Relaxed structures: Cs3RbHg2Sn2

One point defect at a time was put into Cs3RbHg2Sn2: Rb vacancy; Sn vacancy (site 1 of 2); Sn vacancy (site 2 of 2). The perfect cell has 32 atoms. Its lattice was held, and the atoms relaxed.

Cs3RbHg2Sn2 (Pm), relaxed in PBEsol:
{"group": "Pm", "cell": {"a": 7.057, "b": 7.034, "c": 7.346, "beta": 108.66}, "sites": [["Cs", "1a", 0.006, 0, 0.9942], ["Cs", "1a", 0.6604, 0, 0.3196], ["Cs", "1b", 0.9599, 0.5, 0.6568], ["Hg", "2c", 0.4855, 0.2494, 0.8184], ["Rb", "1b", 0.2984, 0.5, 0.3253], ["Sn", "1a", 0.2366, 0, 0.5646], ["Sn", "1b", 0.7137, 0.5, 0.0874]]}

Cs3RbHg2Sn2 (Pm), relaxed in r2SCAN:
{"group": "Pm", "cell": {"a": 7.154, "b": 7.183, "c": 7.488, "beta": 108.93}, "sites": [["Cs", "1a", 0.3385, 0, 0.6851], ["Cs", "1a", 0.9931, 0, 0.0069], ["Cs", "1b", 0.0404, 0.5, 0.3418], ["Hg", "2c", 0.5145, 0.2495, 0.1818], ["Rb", "1b", 0.7039, 0.5, 0.6686], ["Sn", "1a", 0.7558, 0, 0.433], ["Sn", "1b", 0.2932, 0.5, 0.9165]]}

A neutral Rb vacancy in Cs3RbHg2Sn2 (Pm), 32-atom cell, spin-polarized, relaxed in PBEsol:
31
Lattice="4.7928 -7.0337 6.9013 -4.7928 -7.0337 -6.9013 9.3202 0 -7.076" pbc="T T T"
Sn 4.939 -6.961 -9.964
Hg 6.163 -8.699 -8.202
Hg 6.05 -5.207 -8.221
Cs 2.274 -7.071 -7.037
Sn 7.116 -10.551 -6.396
Sn 7.108 -3.517 -6.365
Rb 10.698 -10.551 -4.855
Rb 3.601 -10.551 -4.761
Cs -0.981 -7.228 -4.784
Cs 6.158 -7.015 -4.691
Rb 3.641 -3.517 -4.741
Cs 6.158 -0.019 -4.691
Sn 2.52 -7.118 -3.05
Sn 9.732 -7.107 -3.063
Cs 8.194 -3.517 -2.814
Cs 0.307 -10.551 -2.451
Cs 7.543 -10.551 -2.471
Cs 0.456 -3.517 -2.376
Hg 3.869 -5.315 -1.482
Hg 3.869 -1.718 -1.482
Hg 3.737 -12.273 -1.267
Hg 10.843 -8.86 -1.32
Hg 3.737 -8.828 -1.267
Hg 10.956 -5.368 -1.3
Cs 7.067 -6.996 -0.136
Cs 0.071 -6.836 0.098
Sn 5.145 -3.517 0.132
Cs 0.071 -0.198 0.098
Sn 4.851 -10.551 0.561
Cs 3.812 -6.84 2.118
Sn 7.313 -6.949 3.851

A neutral Rb vacancy in Cs3RbHg2Sn2 (Pm), 32-atom cell, spin-polarized, relaxed in r2SCAN:
31
Lattice="4.8355 -7.1831 7.0087 -4.8355 -7.1831 -7.0087 9.4704 0 -7.2328" pbc="T T T"
Sn 5.117 -7.125 -10.142
Hg 6.15 -5.332 -8.38
Hg 6.284 -8.901 -8.347
Cs 2.358 -7.232 -7.187
Cs 9.525 -6.99 -7.137
Cs 9.525 -0.194 -7.137
Sn 7.185 -10.775 -6.512
Sn 7.143 -3.592 -6.517
Rb 10.833 -10.775 -4.924
Cs -0.952 -7.387 -4.919
Rb 3.626 -10.775 -4.811
Cs 6.272 -7.171 -4.804
Rb 3.657 -3.592 -4.793
Cs 6.272 -0.012 -4.804
Sn 2.589 -7.288 -3.093
Sn 9.953 -7.241 -3.134
Cs 8.356 -3.592 -2.925
Cs 0.278 -10.775 -2.475
Cs 7.663 -10.775 -2.51
Cs 0.448 -3.592 -2.392
Hg 3.928 -5.44 -1.557
Hg 3.928 -1.743 -1.557
Hg 10.985 -9.035 -1.372
Hg 3.792 -12.527 -1.297
Hg 3.792 -9.022 -1.297
Hg 11.12 -5.465 -1.339
Cs 7.193 -7.134 -0.179
Sn 5.201 -3.592 0.033
Sn 4.873 -10.775 0.544
Cs 3.883 -6.979 2.09
Sn 7.425 -7.079 3.916

A neutral Sn vacancy (site 1 of 2) in Cs3RbHg2Sn2 (Pm), 32-atom cell, spin-polarized, relaxed in PBEsol:
31
Lattice="4.7928 -7.0337 6.9013 -4.7928 -7.0337 -6.9013 9.3202 0 -7.076" pbc="T T T"
Sn 4.944 -7.034 -9.985
Hg 6.11 -8.844 -8.267
Hg 6.11 -5.224 -8.267
Cs 2.339 -7.034 -6.979
Cs -4.774 -7.034 -6.909
Sn 7.129 -10.723 -6.557
Sn 7.129 -3.345 -6.557
Rb 10.666 -10.721 -4.819
Cs 6.318 -7.034 -4.8
Rb 10.666 -3.346 -4.819
Rb 3.685 -10.545 -4.745
Cs -0.829 -7.034 -4.699
Rb 3.685 -3.522 -4.745
Sn 2.753 -7.034 -3.109
Cs 7.486 -10.734 -2.479
Cs 7.486 -3.333 -2.479
Cs 0.575 -10.553 -2.384
Cs 0.575 -3.514 -2.384
Hg 10.613 -8.607 -1.634
Hg 10.613 -5.46 -1.634
Hg 3.833 -12.282 -1.252
Hg 3.887 -8.749 -1.281
Hg 3.887 -5.319 -1.281
Hg 3.833 -1.785 -1.252
Cs 0.07 -7.034 -0.157
Cs 7.231 -7.034 -0.141
Sn 4.833 -10.501 0.614
Sn 4.833 -3.566 0.614
Cs 11.022 -7.034 2.103
Cs 3.798 -7.034 2.382
Sn 7.497 -7.034 3.876

A neutral Sn vacancy (site 2 of 2) in Cs3RbHg2Sn2 (Pm), 32-atom cell, relaxed in PBEsol:
31
Lattice="4.7928 -7.0337 6.9013 -4.7928 -7.0337 -6.9013 9.3202 0 -7.076" pbc="T T T"
Sn 4.918 -7.028 -10.1
Hg 6.084 -8.803 -8.355
Hg 6.092 -5.27 -8.327
Cs 2.329 -6.928 -7.064
Sn 7.103 -10.551 -6.487
Sn 7.103 -3.517 -6.45
Rb 10.673 -10.551 -4.865
Cs 6.203 -7.038 -4.87
Rb 10.701 -3.517 -4.936
Rb 3.626 -3.517 -4.765
Cs -0.842 -6.926 -4.716
Rb 3.733 -10.551 -4.649
Sn 9.711 -7.04 -3.199
Sn 2.751 -6.832 -2.981
Cs 7.553 -10.551 -2.561
Cs 0.46 -3.517 -2.452
Cs 7.424 -3.517 -2.472
Cs 0.535 -10.551 -2.321
Hg 10.877 -5.264 -1.454
Hg 10.885 -8.798 -1.426
Hg 3.837 -12.371 -1.347
Hg 3.837 -8.73 -1.347
Hg 3.77 -4.985 -0.981
Hg 3.77 -2.049 -0.981
Cs 7.122 -7.139 -0.163
Cs 0.046 -7.026 -0.067
Sn 4.825 -10.551 0.461
Cs 10.996 -7.03 2.031
Cs 3.951 -7.141 2.186
Sn 7.544 -7.236 3.921
Cs 4.839 -7.041 6.835

A neutral Sn vacancy (site 2 of 2) in Cs3RbHg2Sn2 (Pm), 32-atom cell, relaxed in r2SCAN:
31
Lattice="4.8355 -7.1831 7.0087 -4.8355 -7.1831 -7.0087 9.4704 0 -7.2328" pbc="T T T"
Sn 4.94 -7.22 -10.199
Hg 6.245 -9.008 -8.553
Hg 6.235 -5.414 -8.55
Cs 2.17 -7.195 -7.213
Sn 7.319 -10.775 -6.717
Sn 7.277 -3.592 -6.747
Cs 6.292 -7.191 -5.101
Rb 10.796 -10.775 -4.947
Rb 3.693 -3.592 -4.905
Rb 3.974 -10.775 -4.679
Cs -0.85 -6.9 -4.572
Sn 2.848 -7.135 -3.203
Sn 9.775 -7.146 -3.19
Cs 7.757 -3.592 -2.766
Cs 0.603 -10.775 -2.516
Cs 7.702 -10.775 -2.528
Cs 0.715 -3.592 -2.419
Hg 11.071 -8.952 -1.542
Hg 11.08 -5.358 -1.544
Hg 3.871 -12.625 -1.388
Hg 3.871 -8.925 -1.388
Hg 3.48 -5.531 -0.72
Hg 3.48 -1.652 -0.72
Cs 7.006 -7.171 -0.204
Cs 0.107 -14.318 -0.048
Cs 0.107 -7.231 -0.048
Sn 4.816 -10.775 0.457
Cs 11.127 -7.175 1.908
Rb 1.599 -3.592 2.059
Cs 3.986 -7.466 2.437
Sn 7.683 -7.232 3.805
